Relaxed structures: Al2PSb

In Al2PSb, every Al atom was replaced by B, Ga or In. Each began in the structure of Al2PSb, and the atoms and the lattice relaxed within its symmetry.

Al2PSb (Pmc21), relaxed in HSE06 (VASP):
{"group": "Pmc2_1", "cell": {"a": 4.095, "b": 7.109, "c": 6.74}, "sites": [["Al", "2a", 0, 0.3096, 0.0195], ["Al", "2b", 0.5, 0.1459, 0.4796], ["P", "2b", 0.5, 0.1589, 0.1247], ["Sb", "2a", 0, 0.3304, 0.626]]}

Al2PSb (Pmc21), relaxed in PBEsol (Quantum ESPRESSO):
{"group": "Pmc2_1", "cell": {"a": 4.093, "b": 7.091, "c": 6.727}, "sites": [["Al", "2a", 0, 0.3095, 0.0198], ["Al", "2b", 0.5, 0.1459, 0.4794], ["P", "2b", 0.5, 0.1593, 0.1246], ["Sb", "2a", 0, 0.3304, 0.6261]]}

In2PSb (Pmc21), relaxed in PBEsol (Quantum ESPRESSO):
{"group": "Pmc2_1", "cell": {"a": 4.368, "b": 7.575, "c": 7.187}, "sites": [["In", "2a", 0, 0.3133, 0.0175], ["In", "2b", 0.5, 0.1478, 0.4812], ["P", "2b", 0.5, 0.1606, 0.1247], ["Sb", "2a", 0, 0.3299, 0.6264]]}

In2PSb (Pmc21), relaxed in r2SCAN (VASP):
{"group": "Pmc2_1", "cell": {"a": 4.389, "b": 7.608, "c": 7.219}, "sites": [["In", "2a", 0, 0.3131, 0.0172], ["In", "2b", 0.5, 0.1485, 0.4815], ["P", "2b", 0.5, 0.1601, 0.1247], ["Sb", "2a", 0, 0.3301, 0.6264]]}

Ga2PSb (Pmc21), held on the lattice of Al2PSb, relaxed in HSE06 (VASP):
{"group": "Pmc2_1", "cell": {"a": 4.095, "b": 7.108, "c": 6.739}, "sites": [["Ga", "2a", 0, 0.3113, 0.0181], ["Ga", "2b", 0.5, 0.1466, 0.4807], ["P", "2b", 0.5, 0.1588, 0.1253], ["Sb", "2a", 0, 0.3295, 0.6257]]}

Ga2PSb (Pmc21), held on the lattice of Al2PSb, relaxed in PBEsol (Quantum ESPRESSO):
{"group": "Pmc2_1", "cell": {"a": 4.093, "b": 7.091, "c": 6.727}, "sites": [["Ga", "2a", 0, 0.3107, 0.0185], ["Ga", "2b", 0.5, 0.1465, 0.4804], ["P", "2b", 0.5, 0.1587, 0.1253], ["Sb", "2a", 0, 0.3295, 0.6257]]}

Ga2PSb (Pmc21), held on the lattice of Al2PSb, relaxed in r2SCAN (VASP):
{"group": "Pmc2_1", "cell": {"a": 4.101, "b": 7.116, "c": 6.753}, "sites": [["Ga", "2a", 0, 0.3108, 0.018], ["Ga", "2b", 0.5, 0.1464, 0.4807], ["P", "2b", 0.5, 0.1584, 0.1256], ["Sb", "2a", 0, 0.3295, 0.6256]]}
